Relaxed structures: Cu2FeGeSe4

In Cu2FeGeSe4, one Ge atom in 4 was replaced by Al, Ga or Bi. All runs used one cell of 32 atoms, in which the atoms and the lattice relaxed.

Cu2FeGeSe4 (Fmm2), spin-polarized, relaxed in PBEsol:
{"group": "Fmm2", "cell": {"a": 7.814, "b": 7.823, "c": 10.974}, "sites": [["Cu", "8b", 0.25, 0.25, 0.2502], ["Fe", "4a", 0, 0, 0.9993], ["Ge", "4a", 0, 0, 0.5003], ["Se", "8c", 0, 0.2433, 0.8716], ["Se", "8d", 0.242, 0, 0.1284]]}

Cu2FeGeSe4 (started in Fmm2), spin-polarized, relaxed in r2SCAN:
{"group": "Amm2", "cell": {"a": 7.926, "b": 7.924, "c": 11.019}, "sites": [["Cu", "8f", 0.25, 0.2499, 0.2501], ["Fe", "2a", 0, 0, 0.9997], ["Fe", "2b", 0.5, 0, 0.4998], ["Ge", "2a", 0, 0, 0.5002], ["Ge", "2b", 0.5, 0, 0], ["Se", "4c", 0.2483, 0, 0.3722], ["Se", "4c", 0.2517, 0, 0.872], ["Se", "4d", 0, 0.2488, 0.6279], ["Se", "4e", 0.5, 0.2486, 0.1279]]}

Al substituting for Ge in Cu2FeGeSe4 (Fmm2), 1 in 4, spin-polarized, relaxed in PBEsol:
{"group": "Imm2", "cell": {"a": 7.792, "b": 15.648, "c": 10.992}, "sites": [["Al", "2a", 0, 0, 0.4999], ["Cu", "8e", 0.249, 0.1253, 0.7501], ["Cu", "8e", 0.2498, 0.3756, 0.7501], ["Fe", "2a", 0, 0, 0.0014], ["Fe", "2b", 0, 0.5, 0.9996], ["Fe", "4d", 0, 0.2499, 0.5019], ["Ge", "2b", 0, 0.5, 0.4993], ["Ge", "4d", 0, 0.2506, 0.9994], ["Se", "4c", 0.241, 0, 0.8711], ["Se", "4c", 0.2471, 0.5, 0.8733], ["Se", "4d", 0, 0.1221, 0.1283], ["Se", "4d", 0, 0.1258, 0.6266], ["Se", "4d", 0, 0.3721, 0.6278], ["Se", "4d", 0, 0.3791, 0.129], ["Se", "8e", 0.2404, 0.2495, 0.3712]]}

Al substituting for Ge in Cu2FeGeSe4 (Fmm2), 1 in 4, spin-polarized, relaxed in r2SCAN:
{"group": "Imm2", "cell": {"a": 7.897, "b": 15.832, "c": 11.056}, "sites": [["Al", "2a", 0, 0, 0.4996], ["Cu", "8e", 0.2494, 0.1256, 0.2499], ["Cu", "8e", 0.2496, 0.3756, 0.25], ["Fe", "2a", 0, 0, 0.9995], ["Fe", "2b", 0, 0.5, 0.003], ["Fe", "4d", 0, 0.2494, 0.4976], ["Ge", "2b", 0, 0.5, 0.5006], ["Ge", "4d", 0, 0.2506, 0.0003], ["Se", "4c", 0.2466, 0, 0.6266], ["Se", "4c", 0.2496, 0.5, 0.6287], ["Se", "4d", 0, 0.1232, 0.3731], ["Se", "4d", 0, 0.1259, 0.872], ["Se", "4d", 0, 0.3752, 0.8719], ["Se", "4d", 0, 0.3756, 0.3732], ["Se", "8e", 0.2493, 0.2493, 0.6277]]}

Ga substituting for Ge in Cu2FeGeSe4 (Fmm2), 1 in 4, spin-polarized, relaxed in PBEsol:
{"group": "Imm2", "cell": {"a": 7.793, "b": 15.646, "c": 10.991}, "sites": [["Cu", "8e", 0.2493, 0.1257, 0.7503], ["Cu", "8e", 0.2496, 0.3757, 0.7498], ["Fe", "2a", 0, 0, 0.0011], ["Fe", "2b", 0, 0.5, 0.9992], ["Fe", "4d", 0, 0.2497, 0.5021], ["Ga", "2a", 0, 0, 0.5], ["Ge", "2b", 0, 0.5, 0.4992], ["Ge", "4d", 0, 0.2507, 0.9995], ["Se", "4c", 0.2413, 0, 0.8709], ["Se", "4c", 0.2447, 0.5, 0.8722], ["Se", "4d", 0, 0.122, 0.1282], ["Se", "4d", 0, 0.1268, 0.628], ["Se", "4d", 0, 0.3719, 0.6275], ["Se", "4d", 0, 0.3791, 0.1288], ["Se", "8e", 0.2402, 0.2492, 0.3715]]}

Ga substituting for Ge in Cu2FeGeSe4 (Fmm2), 1 in 4, spin-polarized, relaxed in r2SCAN:
{"group": "Imm2", "cell": {"a": 7.896, "b": 15.831, "c": 11.061}, "sites": [["Cu", "8e", 0.2493, 0.3757, 0.7498], ["Cu", "8e", 0.2495, 0.1258, 0.7503], ["Fe", "2a", 0, 0, 0.0004], ["Fe", "2b", 0, 0.5, 0.9969], ["Fe", "4d", 0, 0.2492, 0.5025], ["Ga", "2a", 0, 0, 0.5005], ["Ge", "2b", 0, 0.5, 0.4993], ["Ge", "4d", 0, 0.2506, 0.9997], ["Se", "4c", 0.2486, 0, 0.3721], ["Se", "4c", 0.2494, 0.5, 0.3712], ["Se", "4d", 0, 0.1241, 0.6284], ["Se", "4d", 0, 0.126, 0.1279], ["Se", "4d", 0, 0.3752, 0.128], ["Se", "4d", 0, 0.3755, 0.6266], ["Se", "8e", 0.2491, 0.2491, 0.3724]]}

Bi substituting for Ge in Cu2FeGeSe4 (Fmm2), 1 in 4, spin-polarized, relaxed in PBEsol:
{"group": "Imm2", "cell": {"a": 7.868, "b": 15.844, "c": 11.043}, "sites": [["Bi", "2a", 0, 0, 0.5079], ["Cu", "8e", 0.2433, 0.3716, 0.2565], ["Cu", "8e", 0.2489, 0.3746, 0.7437], ["Fe", "2a", 0, 0, 0.9991], ["Fe", "2b", 0, 0.5, 0.0002], ["Fe", "4d", 0, 0.2523, 0.5021], ["Ge", "2b", 0, 0.5, 0.4948], ["Ge", "4d", 0, 0.2513, 0.9991], ["Se", "4c", 0.2205, 0.5, 0.8587], ["Se", "4c", 0.241, 0, 0.8687], ["Se", "4d", 0, 0.1213, 0.1256], ["Se", "4d", 0, 0.1457, 0.6469], ["Se", "4d", 0, 0.3733, 0.6226], ["Se", "4d", 0, 0.3794, 0.1289], ["Se", "8e", 0.2376, 0.2453, 0.373]]}

Bi substituting for Ge in Cu2FeGeSe4 (Fmm2), 1 in 4, spin-polarized, relaxed in r2SCAN:
{"group": "Imm2", "cell": {"a": 7.982, "b": 16.009, "c": 11.137}, "sites": [["Bi", "2a", 0, 0, 0.5064], ["Cu", "8e", 0.2431, 0.3712, 0.2568], ["Cu", "8e", 0.2482, 0.3741, 0.743], ["Fe", "2a", 0, 0, 0.9986], ["Fe", "2b", 0, 0.5, 0.9973], ["Fe", "4d", 0, 0.2515, 0.5024], ["Ge", "2b", 0, 0.5, 0.4959], ["Ge", "4d", 0, 0.2519, 0.9995], ["Se", "4c", 0.227, 0.5, 0.857], ["Se", "4c", 0.2488, 0.5, 0.3701], ["Se", "4d", 0, 0.1264, 0.125], ["Se", "4d", 0, 0.142, 0.6482], ["Se", "4d", 0, 0.3758, 0.1282], ["Se", "4d", 0, 0.3765, 0.6212], ["Se", "8e", 0.2471, 0.2452, 0.3748]]}
